Crystal record: Zr3MoN4 (Cmmm)

Zr3MoN4 was built from Ti3MoN4 (Cmmm; itself made from TiN by substitution) by replacing Ti by Zr.

How was it computed?
Structure relaxed by PBEsol in a DFT program. Relaxed separately: the machine-learned potential PET-OMat-S.

Computing times, on virtual CPUs of a shared Intel Xeon (Granite Rapids) server
Method | k-points | One run
PBEsol | 8×8×13 | 83 s on 1 CPU
PET-OMat-S | n/a | under 1 s on 1 CPU
One run is the wall time to compute the 8-atom cell from scratch, at fixed geometry with those k-points, plus any analysis of its bands, orbitals and charges, which differs between methods.

The density of states is a broadened average over interpolated bands, and can be 20% or more from the value at the Fermi level itself.

What does the calculation predict?
Formation energy (eV/atom): PBEsol gives −1.535, PET-OMat-S gives −1.413
Volume per atom (Å³): PBEsol gives 11.27, PET-OMat-S gives 11.60
Bulk modulus (GPa): PET-OMat-S gives 253
Density of states at E_F (states/eV per atom): PBEsol gives 0.31
Highest phonon at Γ (cm⁻¹): PBEsol gives 552, PET-OMat-S gives 530

It has no band gap in PBEsol, and the states at the Fermi level are mainly Zr d and Mo d.

What is known of its stability?
At 0 K, PBEsol finds it unstable, with imaginary vibration at the zone centre (down to 42i cm⁻¹).

Where are the atoms?
The crystal is orthorhombic (Cmmm). Its primitive cell in POSCAR format:
Zr3MoN4
1.0
3.1498 -4.4882 0
3.1498 4.4882 0
0 0 3.1893
N Zr Mo
4 3 1
Direct
0.2501 0.2501 0
0.7499 0.7499 0
0.2519 0.7481 0.5
0.7481 0.2519 0.5
0 0.5 0
0.5 0 0
0.5 0.5 0.5
0 0 0.5